Cr4Co2B (Fd-3m)

The starting structure is that of Ta4Co2C (Fd-3m), with Ta replaced by Cr, and C replaced by B.

VASP relaxed the atoms and the lattice in PBE, with PBE PAW potentials (B, Cr_pv, Co), a 520 eV cutoff, Gaussian smearing of 0.1 eV and 4×4×4 k-points along the computed cell's own vectors. The spins are collinear and spin–orbit coupling is left out, so no moment has an orbital part. An atom's moment is the part within a sphere round it, so the atoms' moments needn't add up to the cell's. In a test, a search of spin orders like the one below ended with antiparallel spins for three in four known antiferromagnets, and with parallel ones for seven in eight ferromagnets.

Computing times, on virtual CPUs of a shared Intel Xeon server
Method | k-points | Work | Runs | Total CPU time
PBE (VASP) | 4×4×4 | 1 cell of 28 atoms, relaxed | 4 | 4.6 h
A total includes any relaxation, mostly from another method's geometry, and further runs for band edges, spin states, other properties or references, whose cells and meshes can differ.

The PBE formation energy is against the pure elements, each relaxed by the same method, and has no fitted corrections. In a test on known compounds, such values lay typically 0.05 eV per atom from measured enthalpies, and over 0.18 in one case of ten.

The crystal is cubic, Fd-3m (No. 227, origin choice 1), with a = 10.639 Å. These and the sites are of the conventional cell, and the computed one has 28 atoms.

Element | Site | Position | Spin moment in PBE (μB)
B | 16c | 0.1250, 0.1250, 0.1250 | −0.01
Cr | 16d | 0.1250, 0.1250, 0.6250 | −0.15
Cr | 48f | 0, 0, 0.1920 | 0.18
Co | 32e | 0.0837, 0.0837, 0.4163 | 0.49

Net spin moment of the 28-atom cell: PBE gives 5.48 μB
Formation energy: PBE gives 0.077 eV/atom
Volume: PBE gives 10.75 Å³ per atom

In PBE the state given has antiparallel spins that don't cancel, and no gap or one of under 0.1 eV. Its spins started with sizes of 3 μB on Cr and 2.5 μB on Co. The crystal was first relaxed from a start with parallel spins, and two other patterns of signs were then tried at that geometry. The first state is the one given. The nearest other had no atom with a moment of 0.1 μB or more, with a net moment of 0.00 μB for this cell, and lay 12 meV per atom of Co above it. An order that wasn't tried may lie lower. The relaxation kept the symmetry of the atoms and their starting spins. Any distortions of under 0.02 Å were then averaged out.

As the formation energy is positive, the crystal is unstable against its elements in this method.